Relaxed structures: PdNi2Si3

In PdNi2Si3, one Si atom in 24 (site 1 of 6) was replaced by Al, Sn or Sb. All runs used one cell of 48 atoms, in which the atoms and the lattice relaxed.

PdNi2Si3 (P4mm), relaxed in r2SCAN:
{"group": "P4mm", "cell": {"a": 3.199, "c": 14.46}, "sites": [["Ni", "1a", 0, 0, 0.2294], ["Ni", "1a", 0, 0, 0.5484], ["Ni", "1a", 0, 0, 0.8912], ["Ni", "1b", 0.5, 0.5, 0.4475], ["Pd", "1b", 0.5, 0.5, 0.1193], ["Pd", "1b", 0.5, 0.5, 0.778], ["Si", "1a", 0, 0, 0.05], ["Si", "1a", 0, 0, 0.3877], ["Si", "1a", 0, 0, 0.7083], ["Si", "1b", 0.5, 0.5, 0.2886], ["Si", "1b", 0.5, 0.5, 0.605], ["Si", "1b", 0.5, 0.5, 0.9465]]}

PdNi2Si3 (P4mm), relaxed in PBEsol:
{"group": "P4mm", "cell": {"a": 3.186, "c": 14.476}, "sites": [["Ni", "1a", 0, 0, 0.2289], ["Ni", "1a", 0, 0, 0.5485], ["Ni", "1a", 0, 0, 0.8908], ["Ni", "1b", 0.5, 0.5, 0.4474], ["Pd", "1b", 0.5, 0.5, 0.1194], ["Pd", "1b", 0.5, 0.5, 0.7785], ["Si", "1a", 0, 0, 0.0503], ["Si", "1a", 0, 0, 0.3879], ["Si", "1a", 0, 0, 0.709], ["Si", "1b", 0.5, 0.5, 0.288], ["Si", "1b", 0.5, 0.5, 0.605], ["Si", "1b", 0.5, 0.5, 0.9463]]}

Al substituting for Si (site 1 of 6) in PdNi2Si3 (P4mm), 1 in 24, relaxed in r2SCAN:
{"group": "I4mm", "cell": {"a": 6.389, "c": 29.048}, "sites": [["Al", "2a", 0, 0, 0.9745], ["Ni", "2a", 0, 0, 0.057], ["Ni", "2a", 0, 0, 0.2254], ["Ni", "2a", 0, 0, 0.3833], ["Ni", "2a", 0, 0, 0.5544], ["Ni", "2a", 0, 0, 0.7259], ["Ni", "2a", 0, 0, 0.8844], ["Ni", "4b", 0, 0.5, 0.055], ["Ni", "4b", 0, 0.5, 0.2257], ["Ni", "4b", 0, 0.5, 0.3848], ["Ni", "8c", 0.2498, 0.2498, 0.276], ["Pd", "8c", 0.2447, 0.2447, 0.4399], ["Pd", "8c", 0.2484, 0.2484, 0.6115], ["Si", "2a", 0, 0, 0.1455], ["Si", "2a", 0, 0, 0.3056], ["Si", "2a", 0, 0, 0.4762], ["Si", "2a", 0, 0, 0.6463], ["Si", "2a", 0, 0, 0.8059], ["Si", "4b", 0, 0.5, 0.1459], ["Si", "4b", 0, 0.5, 0.3059], ["Si", "4b", 0, 0.5, 0.4751], ["Si", "8c", 0.2477, 0.2477, 0.0272], ["Si", "8c", 0.2495, 0.2495, 0.8556], ["Si", "8c", 0.25, 0.25, 0.1976]]}

Al substituting for Si (site 1 of 6) in PdNi2Si3 (P4mm), 1 in 24, relaxed in PBEsol:
{"group": "I4mm", "cell": {"a": 6.365, "c": 29.063}, "sites": [["Al", "2a", 0, 0, 0.9744], ["Ni", "2a", 0, 0, 0.0571], ["Ni", "2a", 0, 0, 0.2254], ["Ni", "2a", 0, 0, 0.3836], ["Ni", "2a", 0, 0, 0.5547], ["Ni", "2a", 0, 0, 0.7258], ["Ni", "2a", 0, 0, 0.8847], ["Ni", "4b", 0, 0.5, 0.0552], ["Ni", "4b", 0, 0.5, 0.2257], ["Ni", "4b", 0, 0.5, 0.385], ["Ni", "8c", 0.2498, 0.2498, 0.2761], ["Pd", "8c", 0.2445, 0.2445, 0.4399], ["Pd", "8c", 0.2485, 0.2485, 0.6112], ["Si", "2a", 0, 0, 0.1451], ["Si", "2a", 0, 0, 0.3055], ["Si", "2a", 0, 0, 0.4761], ["Si", "2a", 0, 0, 0.6459], ["Si", "2a", 0, 0, 0.8058], ["Si", "4b", 0, 0.5, 0.1456], ["Si", "4b", 0, 0.5, 0.3058], ["Si", "4b", 0, 0.5, 0.4749], ["Si", "8c", 0.2478, 0.2478, 0.0273], ["Si", "8c", 0.2495, 0.2495, 0.8559], ["Si", "8c", 0.2499, 0.2499, 0.1976]]}

Sn substituting for Si (site 1 of 6) in PdNi2Si3 (P4mm), 1 in 24, relaxed in r2SCAN:
{"group": "I4mm", "cell": {"a": 6.432, "c": 29.138}, "sites": [["Ni", "2a", 0, 0, 0.0588], ["Ni", "2a", 0, 0, 0.2252], ["Ni", "2a", 0, 0, 0.3808], ["Ni", "2a", 0, 0, 0.5571], ["Ni", "2a", 0, 0, 0.7257], ["Ni", "2a", 0, 0, 0.8828], ["Ni", "4b", 0, 0.5, 0.0549], ["Ni", "4b", 0, 0.5, 0.2257], ["Ni", "4b", 0, 0.5, 0.3841], ["Ni", "8c", 0.2498, 0.2498, 0.7756], ["Pd", "8c", 0.2319, 0.2319, 0.4392], ["Pd", "8c", 0.2485, 0.2485, 0.6122], ["Si", "2a", 0, 0, 0.1457], ["Si", "2a", 0, 0, 0.3043], ["Si", "2a", 0, 0, 0.4796], ["Si", "2a", 0, 0, 0.6468], ["Si", "2a", 0, 0, 0.8049], ["Si", "4b", 0, 0.5, 0.1464], ["Si", "4b", 0, 0.5, 0.3054], ["Si", "4b", 0, 0.5, 0.475], ["Si", "8c", 0.2465, 0.2465, 0.5288], ["Si", "8c", 0.2497, 0.2497, 0.3547], ["Si", "8c", 0.25, 0.25, 0.1977], ["Sn", "2a", 0, 0, 0.9726]]}

Sn substituting for Si (site 1 of 6) in PdNi2Si3 (P4mm), 1 in 24, relaxed in PBEsol:
{"group": "I4mm", "cell": {"a": 6.4, "c": 29.188}, "sites": [["Ni", "2a", 0, 0, 0.0588], ["Ni", "2a", 0, 0, 0.2253], ["Ni", "2a", 0, 0, 0.3809], ["Ni", "2a", 0, 0, 0.5573], ["Ni", "2a", 0, 0, 0.7257], ["Ni", "2a", 0, 0, 0.8832], ["Ni", "4b", 0, 0.5, 0.0551], ["Ni", "4b", 0, 0.5, 0.2257], ["Ni", "4b", 0, 0.5, 0.3843], ["Ni", "8c", 0.2498, 0.2498, 0.7757], ["Pd", "8c", 0.2317, 0.2317, 0.439], ["Pd", "8c", 0.2485, 0.2485, 0.612], ["Si", "2a", 0, 0, 0.1454], ["Si", "2a", 0, 0, 0.3043], ["Si", "2a", 0, 0, 0.4796], ["Si", "2a", 0, 0, 0.6465], ["Si", "2a", 0, 0, 0.8049], ["Si", "4b", 0, 0.5, 0.1461], ["Si", "4b", 0, 0.5, 0.3053], ["Si", "4b", 0, 0.5, 0.4747], ["Si", "8c", 0.247, 0.247, 0.5289], ["Si", "8c", 0.2498, 0.2498, 0.355], ["Si", "8c", 0.2499, 0.2499, 0.1977], ["Sn", "2a", 0, 0, 0.9725]]}

Sb substituting for Si (site 1 of 6) in PdNi2Si3 (P4mm), 1 in 24, relaxed in r2SCAN:
{"group": "I4mm", "cell": {"a": 6.446, "c": 29.097}, "sites": [["Ni", "2a", 0, 0, 0.0585], ["Ni", "2a", 0, 0, 0.2253], ["Ni", "2a", 0, 0, 0.381], ["Ni", "2a", 0, 0, 0.5578], ["Ni", "2a", 0, 0, 0.7257], ["Ni", "2a", 0, 0, 0.8831], ["Ni", "4b", 0, 0.5, 0.0544], ["Ni", "4b", 0, 0.5, 0.2258], ["Ni", "4b", 0, 0.5, 0.3841], ["Ni", "8c", 0.2496, 0.2496, 0.7756], ["Pd", "8c", 0.2321, 0.2321, 0.4392], ["Pd", "8c", 0.2491, 0.2491, 0.6122], ["Sb", "2a", 0, 0, 0.973], ["Si", "2a", 0, 0, 0.1457], ["Si", "2a", 0, 0, 0.3043], ["Si", "2a", 0, 0, 0.4799], ["Si", "2a", 0, 0, 0.6466], ["Si", "2a", 0, 0, 0.8049], ["Si", "4b", 0, 0.5, 0.1465], ["Si", "4b", 0, 0.5, 0.3055], ["Si", "4b", 0, 0.5, 0.4749], ["Si", "8c", 0.2437, 0.2437, 0.5288], ["Si", "8c", 0.2493, 0.2493, 0.3546], ["Si", "8c", 0.25, 0.25, 0.6976]]}

Sb substituting for Si (site 1 of 6) in PdNi2Si3 (P4mm), 1 in 24, relaxed in PBEsol:
{"group": "I4mm", "cell": {"a": 6.409, "c": 29.177}, "sites": [["Ni", "2a", 0, 0, 0.0585], ["Ni", "2a", 0, 0, 0.2253], ["Ni", "2a", 0, 0, 0.381], ["Ni", "2a", 0, 0, 0.5579], ["Ni", "2a", 0, 0, 0.7257], ["Ni", "2a", 0, 0, 0.8834], ["Ni", "4b", 0, 0.5, 0.0547], ["Ni", "4b", 0, 0.5, 0.2258], ["Ni", "4b", 0, 0.5, 0.3842], ["Ni", "8c", 0.2496, 0.2496, 0.7756], ["Pd", "8c", 0.2318, 0.2318, 0.4389], ["Pd", "8c", 0.2491, 0.2491, 0.6121], ["Sb", "2a", 0, 0, 0.9728], ["Si", "2a", 0, 0, 0.1455], ["Si", "2a", 0, 0, 0.3042], ["Si", "2a", 0, 0, 0.4799], ["Si", "2a", 0, 0, 0.6464], ["Si", "2a", 0, 0, 0.8048], ["Si", "4b", 0, 0.5, 0.1462], ["Si", "4b", 0, 0.5, 0.3053], ["Si", "4b", 0, 0.5, 0.4747], ["Si", "8c", 0.2445, 0.2445, 0.529], ["Si", "8c", 0.2495, 0.2495, 0.3548], ["Si", "8c", 0.25, 0.25, 0.1977]]}
